Relaxed structures: B4C

In B4C, one C atom in 12 (2-fold site) was replaced by N or Ga. All runs used one cell of 60 atoms, in which the atoms and the lattice relaxed.

N substituting for C (2-fold site) in B4C (R-3m), 1 in 12, spin-polarized, relaxed in r2SCAN:
{"group": "R-3m", "cell": {"a": 11.26, "c": 12.102}, "sites": [["B", "18h", 0.054, 0.1081, 0.1137], ["B", "18h", 0.0832, 0.1664, 0.3584], ["B", "18h", 0.0837, 0.1674, 0.9738], ["B", "18h", 0.1076, 0.5538, 0.886], ["B", "36i", 0.0007, 0.2506, 0.6932], ["B", "36i", 0.0548, 0.4465, 0.1136], ["C", "6c", 0, 0, 0.3925], ["C", "9d", 0, 0.5, 0.5], ["C", "18h", 0.0001, 0.5001, 0.6095], ["N", "3b", 0, 0, 0.5]]}

N substituting for C (2-fold site) in B4C (R-3m), 1 in 12, spin-polarized, relaxed in PBEsol:
{"group": "R-3m", "cell": {"a": 11.228, "c": 12.085}, "sites": [["B", "18h", 0.054, 0.108, 0.1136], ["B", "18h", 0.083, 0.166, 0.3583], ["B", "18h", 0.0839, 0.1677, 0.9739], ["B", "18h", 0.1076, 0.5538, 0.886], ["B", "36i", 0.0011, 0.2508, 0.6931], ["B", "36i", 0.0548, 0.4465, 0.1136], ["C", "6c", 0, 0, 0.3922], ["C", "9d", 0, 0.5, 0.5], ["C", "18h", 0.0001, 0.5001, 0.6101], ["N", "3b", 0, 0, 0.5]]}

Ga substituting for C (2-fold site) in B4C (R-3m), 1 in 12, spin-polarized, relaxed in r2SCAN:
{"group": "R-3m", "cell": {"a": 11.261, "c": 12.25}, "sites": [["B", "18h", 0.0549, 0.1098, 0.1128], ["B", "18h", 0.0809, 0.1619, 0.349], ["B", "18h", 0.0836, 0.1672, 0.9736], ["B", "18h", 0.1008, 0.5504, 0.8824], ["B", "36i", 0.0004, 0.2518, 0.695], ["B", "36i", 0.0559, 0.2732, 0.4453], ["C", "6c", 0, 0, 0.3513], ["C", "9d", 0, 0.5, 0.5], ["C", "18h", 0.0007, 0.5003, 0.6082], ["Ga", "3b", 0, 0, 0.5]]}

Ga substituting for C (2-fold site) in B4C (R-3m), 1 in 12, spin-polarized, relaxed in PBEsol:
{"group": "R-3m", "cell": {"a": 11.23, "c": 12.229}, "sites": [["B", "18h", 0.0549, 0.1097, 0.1128], ["B", "18h", 0.081, 0.162, 0.3489], ["B", "18h", 0.0838, 0.1675, 0.9738], ["B", "18h", 0.1005, 0.5503, 0.8823], ["B", "36i", 0.0007, 0.2521, 0.6951], ["B", "36i", 0.0558, 0.2729, 0.4451], ["C", "6c", 0, 0, 0.3503], ["C", "9d", 0, 0.5, 0.5], ["C", "18h", 0.0007, 0.5004, 0.6088], ["Ga", "3b", 0, 0, 0.5]]}
